Relaxed structures: Ba2SrAg2

One point defect at a time was put into Ba2SrAg2: Sr-on-Ag antisite; Sr-on-Ba antisite. The perfect cell has 30 atoms. Its lattice was held, and the atoms relaxed.

Ba2SrAg2 (P4/mbm), relaxed in r2SCAN:
{"group": "P4/mbm", "cell": {"a": 8.89, "c": 4.872}, "sites": [["Ag", "4h", 0.1182, 0.3818, 0.5], ["Ba", "4g", 0.1683, 0.6683, 0], ["Sr", "2b", 0, 0, 0.5]]}

Ba2SrAg2 (P4/mbm), relaxed in PBEsol:
{"group": "P4/mbm", "cell": {"a": 8.678, "c": 4.776}, "sites": [["Ag", "4h", 0.1193, 0.3807, 0.5], ["Ba", "4g", 0.168, 0.668, 0], ["Sr", "2b", 0, 0, 0.5]]}

A neutral Sr-on-Ag antisite in Ba2SrAg2 (P4/mbm), 30-atom cell, relaxed in r2SCAN (doubtful: the result may have an error that comes from the set-up or the analysis):
{"group": "Amm2", "cell": {"a": 14.617, "b": 12.573, "c": 12.573}, "sites": [["Ag", "2a", 0, 0, 0.1324], ["Ag", "4c", 0.3297, 0, 0.8814], ["Ag", "4c", 0.3355, 0, 0.1202], ["Ag", "4d", 0, 0.1172, 0.4977], ["Ag", "8f", 0.3409, 0.1188, 0.4983], ["Ba", "2b", 0.5, 0, 0.3281], ["Ba", "2b", 0.5, 0, 0.6688], ["Ba", "4c", 0.174, 0, 0.3295], ["Ba", "4c", 0.1768, 0, 0.6559], ["Ba", "4e", 0.5, 0.1655, 0.0013], ["Ba", "8f", 0.1815, 0.1804, 0.0059], ["Sr", "2a", 0, 0, 0.8894], ["Sr", "4d", 0, 0.2338, 0.2403], ["Sr", "8f", 0.3378, 0.2467, 0.753]]}

A neutral Sr-on-Ag antisite in Ba2SrAg2 (P4/mbm), 30-atom cell, relaxed in PBEsol (doubtful: the result may have an error that comes from the set-up or the analysis):
{"group": "Amm2", "cell": {"a": 14.328, "b": 12.273, "c": 12.273}, "sites": [["Ag", "2a", 0, 0, 0.1319], ["Ag", "4c", 0.3294, 0, 0.8806], ["Ag", "4c", 0.3347, 0, 0.1209], ["Ag", "4d", 0, 0.1184, 0.4991], ["Ag", "8f", 0.341, 0.1198, 0.4983], ["Ba", "2b", 0.5, 0, 0.3285], ["Ba", "2b", 0.5, 0, 0.6687], ["Ba", "4c", 0.1737, 0, 0.3308], ["Ba", "4c", 0.1778, 0, 0.656], ["Ba", "4e", 0.5, 0.1649, 0.0007], ["Ba", "8f", 0.1805, 0.1798, 0.006], ["Sr", "2a", 0, 0, 0.8859], ["Sr", "4d", 0, 0.2346, 0.2412], ["Sr", "8f", 0.338, 0.2476, 0.7523]]}

A neutral Sr-on-Ba antisite in Ba2SrAg2 (P4/mbm), 30-atom cell, relaxed in r2SCAN:
{"group": "Amm2", "cell": {"a": 14.617, "b": 12.573, "c": 12.573}, "sites": [["Ag", "2b", 0.5, 0, 0.1178], ["Ag", "2b", 0.5, 0, 0.8814], ["Ag", "4c", 0.1647, 0, 0.8795], ["Ag", "4c", 0.1659, 0, 0.1176], ["Ag", "4e", 0.5, 0.1179, 0.4997], ["Ag", "8f", 0.1631, 0.117, 0.5026], ["Ba", "2a", 0, 0, 0.3344], ["Ba", "4c", 0.3315, 0, 0.3318], ["Ba", "4c", 0.3318, 0, 0.6679], ["Ba", "4d", 0, 0.1684, 0.9999], ["Ba", "8f", 0.3326, 0.1683, 0.9995], ["Sr", "2a", 0, 0, 0.6694], ["Sr", "4e", 0.5, 0.2499, 0.2494], ["Sr", "8f", 0.1647, 0.2483, 0.7494]]}

A neutral Sr-on-Ba antisite in Ba2SrAg2 (P4/mbm), 30-atom cell, relaxed in PBEsol:
{"group": "Amm2", "cell": {"a": 14.328, "b": 12.273, "c": 12.273}, "sites": [["Ag", "2b", 0.5, 0, 0.1191], ["Ag", "2b", 0.5, 0, 0.8806], ["Ag", "4c", 0.1647, 0, 0.8783], ["Ag", "4c", 0.1661, 0, 0.1183], ["Ag", "4e", 0.5, 0.1191, 0.4999], ["Ag", "8f", 0.1634, 0.1183, 0.5023], ["Ba", "2a", 0, 0, 0.3335], ["Ba", "4c", 0.3317, 0, 0.3324], ["Ba", "4c", 0.332, 0, 0.6679], ["Ba", "4d", 0, 0.168, 0.9996], ["Ba", "8f", 0.3326, 0.168, 0.9997], ["Sr", "2a", 0, 0, 0.6685], ["Sr", "4e", 0.5, 0.2498, 0.2497], ["Sr", "8f", 0.165, 0.2489, 0.7496]]}
